Relaxed structures: Ca2AgBiSe4

One point defect at a time was put into Ca2AgBiSe4: Ca vacancy (site 2 of 2); Bi vacancy. The perfect cell has 32 atoms. Its lattice was held, and the atoms relaxed.

A neutral Ca vacancy (site 2 of 2) in Ca2AgBiSe4 (P2/m), 32-atom cell, spin-polarized, relaxed in r2SCAN (VASP):
{"group": "C2/m", "cell": {"a": 16.676, "b": 8.408, "c": 11.806, "beta": 90.67}, "sites": [["Ag", "2c", 0, 0, 0.5], ["Ag", "2d", 0, 0.5, 0.5], ["Ag", "4i", 0.2465, 0, 0.998], ["Bi", "8j", 0.1253, 0.247, 0.2529], ["Ca", "2b", 0, 0.5, 0], ["Ca", "4i", 0.2481, 0, 0.5], ["Ca", "8j", 0.1233, 0.2465, 0.75], ["Se", "4i", 0.0009, 0.5, 0.2466], ["Se", "4i", 0.0026, 0, 0.2603], ["Se", "4i", 0.249, 0, 0.7444], ["Se", "4i", 0.2495, 0, 0.2547], ["Se", "8j", 0.1238, 0.2542, 0.4975], ["Se", "8j", 0.1401, 0.2642, 0.0008]]}

A neutral Ca vacancy (site 2 of 2) in Ca2AgBiSe4 (P2/m), 32-atom cell, spin-polarized, relaxed in PBEsol (VASP):
{"group": "C2/m", "cell": {"a": 16.416, "b": 8.324, "c": 11.685, "beta": 90.74}, "sites": [["Ag", "2c", 0, 0, 0.5], ["Ag", "2d", 0, 0.5, 0.5], ["Ag", "4i", 0.2435, 0, 0.9968], ["Bi", "8j", 0.1255, 0.2477, 0.2503], ["Ca", "2b", 0, 0.5, 0], ["Ca", "4i", 0.2475, 0, 0.4994], ["Ca", "8j", 0.1232, 0.2468, 0.7502], ["Se", "4i", 0.0007, 0.5, 0.2473], ["Se", "4i", 0.0019, 0, 0.2644], ["Se", "4i", 0.2486, 0, 0.7446], ["Se", "4i", 0.2494, 0.5, 0.7465], ["Se", "8j", 0.1215, 0.2559, 0.4983], ["Se", "8j", 0.1415, 0.2657, 0.0009]]}

A neutral Bi vacancy in Ca2AgBiSe4 (P2/m), 32-atom cell, spin-polarized, relaxed in r2SCAN (VASP):
{"group": "C2/m", "cell": {"a": 16.676, "b": 8.408, "c": 11.806, "beta": 90.67}, "sites": [["Ag", "8j", 0.1222, 0.2333, 0.2683], ["Bi", "2d", 0, 0.5, 0.5], ["Bi", "4i", 0.249, 0.5, 0.0029], ["Ca", "2a", 0, 0, 0], ["Ca", "2b", 0, 0.5, 0], ["Ca", "4i", 0.2443, 0, 0.4984], ["Ca", "8j", 0.1205, 0.2452, 0.7427], ["Se", "4i", 0.0061, 0.5, 0.2509], ["Se", "4i", 0.0077, 0, 0.2439], ["Se", "4i", 0.2464, 0.5, 0.2467], ["Se", "4i", 0.2469, 0, 0.2461], ["Se", "8j", 0.1263, 0.2532, 0.9936], ["Se", "8j", 0.1283, 0.2623, 0.5007]]}

A neutral Bi vacancy in Ca2AgBiSe4 (P2/m), 32-atom cell, spin-polarized, relaxed in PBEsol (VASP):
{"group": "C2/m", "cell": {"a": 16.416, "b": 8.324, "c": 11.685, "beta": 90.74}, "sites": [["Ag", "8j", 0.125, 0.2393, 0.268], ["Bi", "2d", 0, 0.5, 0.5], ["Bi", "4i", 0.2494, 0.5, 0.0009], ["Ca", "2a", 0, 0, 0], ["Ca", "2b", 0, 0.5, 0], ["Ca", "4i", 0.245, 0, 0.4975], ["Ca", "8j", 0.1192, 0.2437, 0.7423], ["Se", "4i", 0.0082, 0.5, 0.2502], ["Se", "4i", 0.0123, 0, 0.2453], ["Se", "4i", 0.2415, 0.5, 0.2478], ["Se", "4i", 0.2467, 0, 0.2462], ["Se", "8j", 0.1257, 0.2522, 0.9933], ["Se", "8j", 0.1281, 0.2603, 0.5005]]}
